BaPbO2 (P4/mmm)

This crystal was modelled from BaSrO2 (P4/mmm; itself made from SrO by substitution) by replacing Sr by Pb.

Method
The geometry is from PBE (VASP, 520 eV cutoff) under symmetry constraints. Single-point runs followed with G0W0@LDA (ABINIT). Values from the machine-learned potential MACE-MPA-0 and r2SCAN (VASP) follow a separate relaxation.

Computing times, on virtual CPUs of a shared server
Method | k-points | One run
PBE (VASP) | 8×8×6 | not given
r2SCAN (VASP) | 8×8×6 | not given
HSE06@PBE (GPAW) | 5×5×3 | 1.7 min on 2 CPUs
G0W0@LDA (ABINIT) | 4×4×3 | not given
MACE-MPA-0 | n/a | under 1 s on 1 CPU
One run is the wall time to compute the 4-atom cell from scratch, at fixed geometry with those k-points, plus any analysis of its bands, orbitals and charges, which differs between methods.

A machine-learned potential finds that this structure, once disturbed, distorts and gains at least 91 meV per atom. The G0W0@LDA k-mesh misses a band edge, which was reached by a step of 0.42 eV along the PBE bands. Spin-orbit coupling is left out of the properties listed below, though the crystal holds Pb.

Structure
The crystal is tetragonal (P4/mmm). Its primitive cell in POSCAR format:
BaPbO2
1.0
3.8627 0 0
0 3.8627 0
0 0 5.4054
O Pb Ba
2 1 1
Direct
0 0 0
0.5 0.5 0.5
0.5 0.5 0
0 0 0.5

Ba has 6 O at 2.70 to 2.73 Å; Pb has 6 O at 2.70 to 2.73 Å.

Stability
At 0 K, PBE finds it unstable, with imaginary vibration at the zone centre (down to 236i cm⁻¹).

Properties
Property | PBE | G0W0@LDA | MACE-MPA-0 | r2SCAN
Band gap (eV) | 0.76 | 1.34 | n/a | 0.94
Formation energy (eV/atom) | −1.737 | n/a | −1.841 | −1.929
Volume per atom (Å³) | 20.16 | n/a | 20.05 | 19.56
Bulk modulus (GPa) | 77 | n/a | 77 | 88
Harmonic-mean electron mass (m_e) | 0.201 | n/a | n/a | 0.205
Harmonic-mean hole mass (m_e) | 0.21 | n/a | n/a | 0.21
Shear modulus (GPa) | 39 | n/a | 35 | 42

In PBE the gap is direct; the valence edge is mainly O p and Pb s; the conduction edge is mainly Pb p.